Relaxed structures: Sr2CuPd3P4

Biaxial strain was applied to Sr2CuPd3P4 in the (001) plane. Positive strain is tensile. The atoms and the rest of the lattice relaxed, so that the only stress is the imposed one.

Sr2CuPd3P4 (P-4m2), relaxed in PBEsol (GPAW):
{"group": "P-4m2", "cell": {"a": 4.237, "c": 9.729}, "sites": [["Cu", "1b", 0.5, 0.5, 0], ["P", "1c", 0.5, 0.5, 0.5], ["P", "1d", 0, 0, 0.5], ["P", "2g", 0, 0.5, 0.8693], ["Pd", "1a", 0, 0, 0], ["Pd", "2g", 0, 0.5, 0.619], ["Sr", "2g", 0, 0.5, 0.2506]]}

Sr2CuPd3P4 (P-4m2), -3% biaxial strain in the (001) plane, relaxed in r2SCAN (VASP):
{"group": "P-4m2", "cell": {"a": 4.154, "c": 10.116}, "sites": [["Cu", "1b", 0.5, 0.5, 0], ["P", "1c", 0.5, 0.5, 0.5], ["P", "1d", 0, 0, 0.5], ["P", "2g", 0, 0.5, 0.867], ["Pd", "1a", 0, 0, 0], ["Pd", "2g", 0, 0.5, 0.6213], ["Sr", "2g", 0, 0.5, 0.2496]]}

Sr2CuPd3P4 (P-4m2), -3% biaxial strain in the (001) plane, relaxed in PBEsol (GPAW):
{"group": "P-4m2", "cell": {"a": 4.11, "c": 10.095}, "sites": [["Cu", "1b", 0.5, 0.5, 0], ["P", "1c", 0.5, 0.5, 0.5], ["P", "1d", 0, 0, 0.5], ["P", "2g", 0, 0.5, 0.8668], ["Pd", "1a", 0, 0, 0], ["Pd", "2g", 0, 0.5, 0.6241], ["Sr", "2g", 0, 0.5, 0.2493]]}

Sr2CuPd3P4 (P-4m2), -1.5% biaxial strain in the (001) plane, relaxed in r2SCAN (VASP):
{"group": "P-4m2", "cell": {"a": 4.218, "c": 9.923}, "sites": [["Cu", "1b", 0.5, 0.5, 0], ["P", "1c", 0.5, 0.5, 0.5], ["P", "1d", 0, 0, 0.5], ["P", "2g", 0, 0.5, 0.8684], ["Pd", "1a", 0, 0, 0], ["Pd", "2g", 0, 0.5, 0.6187], ["Sr", "2g", 0, 0.5, 0.2502]]}

Sr2CuPd3P4 (P-4m2), -1.5% biaxial strain in the (001) plane, relaxed in PBEsol (GPAW):
{"group": "P-4m2", "cell": {"a": 4.174, "c": 9.888}, "sites": [["Cu", "1b", 0.5, 0.5, 0], ["P", "1c", 0.5, 0.5, 0.5], ["P", "1d", 0, 0, 0.5], ["P", "2g", 0, 0.5, 0.8681], ["Pd", "1a", 0, 0, 0], ["Pd", "2g", 0, 0.5, 0.6215], ["Sr", "2g", 0, 0.5, 0.2501]]}

Sr2CuPd3P4 (P-4m2), +1.5% biaxial strain in the (001) plane, relaxed in r2SCAN (VASP):
{"group": "P-4m2", "cell": {"a": 4.347, "c": 9.63}, "sites": [["Cu", "1b", 0.5, 0.5, 0], ["P", "1c", 0.5, 0.5, 0.5], ["P", "1d", 0, 0, 0.5], ["P", "2g", 0, 0.5, 0.871], ["Pd", "1a", 0, 0, 0], ["Pd", "2g", 0, 0.5, 0.6138], ["Sr", "2g", 0, 0.5, 0.2509]]}

Sr2CuPd3P4 (P-4m2), +1.5% biaxial strain in the (001) plane, relaxed in PBEsol (GPAW):
{"group": "P-4m2", "cell": {"a": 4.301, "c": 9.584}, "sites": [["Cu", "1b", 0.5, 0.5, 0], ["P", "1c", 0.5, 0.5, 0.5], ["P", "1d", 0, 0, 0.5], ["P", "2g", 0, 0.5, 0.8705], ["Pd", "1a", 0, 0, 0], ["Pd", "2g", 0, 0.5, 0.6166], ["Sr", "2g", 0, 0.5, 0.2509]]}

Sr2CuPd3P4 (P-4m2), +3% biaxial strain in the (001) plane, relaxed in r2SCAN (VASP):
{"group": "P-4m2", "cell": {"a": 4.411, "c": 9.49}, "sites": [["Cu", "1b", 0.5, 0.5, 0], ["P", "1c", 0.5, 0.5, 0.5], ["P", "1d", 0, 0, 0.5], ["P", "2g", 0, 0.5, 0.8735], ["Pd", "1a", 0, 0, 0], ["Pd", "2g", 0, 0.5, 0.6118], ["Sr", "2g", 0, 0.5, 0.2512]]}

Sr2CuPd3P4 (P-4m2), +3% biaxial strain in the (001) plane, relaxed in PBEsol (GPAW):
{"group": "P-4m2", "cell": {"a": 4.365, "c": 9.442}, "sites": [["Cu", "1b", 0.5, 0.5, 0], ["P", "1c", 0.5, 0.5, 0.5], ["P", "1d", 0, 0, 0.5], ["P", "2g", 0, 0.5, 0.8724], ["Pd", "1a", 0, 0, 0], ["Pd", "2g", 0, 0.5, 0.6145], ["Sr", "2g", 0, 0.5, 0.2511]]}

Sr2CuPd3P4 (P-4m2), +3% biaxial strain in the (001) plane, other dimensions held, relaxed in r2SCAN (VASP):
{"group": "P-4m2", "cell": {"a": 4.411, "c": 9.776}, "sites": [["Cu", "1b", 0.5, 0.5, 0], ["P", "1c", 0.5, 0.5, 0.5], ["P", "1d", 0, 0, 0.5], ["P", "2g", 0, 0.5, 0.8717], ["Pd", "1a", 0, 0, 0], ["Pd", "2g", 0, 0.5, 0.6111], ["Sr", "2g", 0, 0.5, 0.2513]]}

Sr2CuPd3P4 (P-4m2), +3% biaxial strain in the (001) plane, other dimensions held, relaxed in PBEsol (GPAW):
{"group": "P-4m2", "cell": {"a": 4.365, "c": 9.729}, "sites": [["Cu", "1b", 0.5, 0.5, 0], ["P", "1c", 0.5, 0.5, 0.5], ["P", "1d", 0, 0, 0.5], ["P", "2g", 0, 0.5, 0.8709], ["Pd", "1a", 0, 0, 0], ["Pd", "2g", 0, 0.5, 0.6145], ["Sr", "2g", 0, 0.5, 0.2511]]}
